Ca2TiFeO6 (P4/mmm)

This crystal was modelled from Sr2RuFeO6 (P4/mmm; itself made from SrFeO3 by substitution) by replacing Ru by Ti, then replacing Sr by Ca.

Method
The geometry is from PBEsol (420 eV cutoff) under symmetry constraints. Single-point runs followed with the hybrid HSE06. Values from the machine-learned potential PET-OMat-S follow a separate relaxation.

Computing times, on virtual CPUs of a shared Intel Xeon (Granite Rapids) server
Method | k-points | One run
PBEsol | 8×8×4 | 51 s on 1 CPU
HSE06 | 5×5×2 | 1.7 min on 4 CPUs
PET-OMat-S | n/a | under 1 s on 1 CPU
One run is the wall time to compute the 10-atom cell from scratch, at fixed geometry with those k-points, plus any analysis of its bands, orbitals and charges, which differs between methods.

A machine-learned potential finds that this structure, once disturbed, distorts and gains at least 55 meV per atom. The density of states is a broadened average over interpolated bands, and can be 20% or more from the value at the Fermi level itself. Bulk Ca2TiFeO6 was computed with parallel spins. At its relaxed geometry under PBEsol, the lower of two antiparallel starts ends about 20 meV per magnetic atom higher, and no other order was tried.

Structure
The crystal is tetragonal (P4/mmm). Its primitive cell in extended XYZ format, in Å:
10
Lattice="3.8045 0 0 0 3.8045 0 0 0 7.4704" pbc="T T T"
O 0 1.902 0
O 1.902 0 0
O 1.902 1.902 5.657
O 0 1.902 3.735
O 1.902 0 3.735
O 1.902 1.902 1.814
Fe 1.902 1.902 0
Ca 0 0 5.684
Ca 0 0 1.786
Ti 1.902 1.902 3.735

Stability
At 0 K, PET-OMat-S finds it unstable, with imaginary vibration at the zone centre (down to 92i cm⁻¹).

Properties
Property | Method and value
Formation energy (eV/atom) | PBEsol gives −2.619
Spin moment per atom (μB) | PBEsol gives 0.33, HSE06 gives 0.40
Volume per atom (Å³) | PBEsol gives 10.81, PET-OMat-S gives 11.51
Bulk modulus (GPa) | PBEsol gives 182, PET-OMat-S gives 153
Density of states at E_F (states/eV per atom) | PBEsol gives 0.19
Shear modulus (GPa) | PBEsol gives 104, PET-OMat-S gives 90

It has no band gap in PBEsol, and the states at the Fermi level are mainly Fe d and O p.